Crystal record: ZrMo3Se8 (R-3m)

This crystal was built from ZrTi3Se8 (C2/m) by replacing Ti by Mo.

How was it computed?
VASP relaxed the cell in r2SCAN+rVV10, with PBE PAW potentials (Se, Zr_sv, Mo_sv), a 500 eV cutoff, Gaussian smearing of 0.1 eV. That geometry also served for the hybrid HSE06 (VASP). A copy was also relaxed with rev-vdW-DF2 (VASP).

Computing times, on virtual CPUs of a shared Intel Xeon server
Method | k-points | One run
r2SCAN+rVV10 (VASP) | 6×6×6 | not given
rev-vdW-DF2 (VASP) | 6×6×6 | not given
HSE06 (VASP) | 6×6×6 | not given
PBEsol+DMFT (w2dynamics) | 6×6×6 | 10 min on 8 CPUs
One run is the wall time to compute the 12-atom cell from scratch, at fixed geometry with those k-points, plus any analysis of its bands, orbitals and charges, which differs between methods. HSE06 (VASP) takes its exact exchange from every second k-point along each axis. DMFT's k-points and times are for primitive cells, which can have fewer atoms, and one run covers its bands and all the iterations of its loop.

A machine-learned potential finds that this structure, once disturbed, distorts and gains at least 92 meV per atom. HSE06 tends to make a metal's bands too wide and its moments too large, so a GGA is often nearer to measurement. The density of states is a broadened average over interpolated bands, and can be 20% or more from the value at the Fermi level itself.

Where are the atoms?
The crystal is trigonal (R-3m). Its primitive cell in POSCAR format:
ZrMo3Se8
1.0
5.9135 -3.4143 0.0421
5.9135 3.4143 0.0421
-3.9884 0 6.4412
Mo Se Zr
3 8 1
Direct
0.5 0.5 0
0 0.5 0
0.5 0 0
0.2588 0.2588 0.2603
0.7412 0.7412 0.7397
0.25 0.25 0.7499
0.75 0.75 0.2501
0.7412 0.2574 0.7397
0.2588 0.7426 0.2603
0.7426 0.2588 0.2603
0.2574 0.7412 0.7397
0 0 0

What does the calculation predict?
Method | Formation energy (eV/atom) | Volume per atom (Å³) | Density of states within 0.4 eV of E_F (states/eV per atom)
r2SCAN+rVV10 | −0.700 | 21.77 | 0.53
HSE06 | n/a | n/a | 0.40
rev-vdW-DF2 | −0.630 | 21.38 | 0.56

It has no band gap in r2SCAN+rVV10, and the states at the Fermi level are mainly Mo d and Se p. It has none in HSE06 either. The tight-binding model GFN1-xTB has no result, as it relaxes the crystal to another structure. Dynamical mean-field theory (PBEsol+DMFT in w2dynamics; U = 3.2 eV and J = 0.53 eV on Mo d; a static U of 3 eV on Se p) describes the paramagnet at 600 K. Such results depend on U and J, and some true Mott insulators stay metals. The paramagnet is a Fermi liquid. It has a mass enhancement of 1.2 and no large unscreened d moment.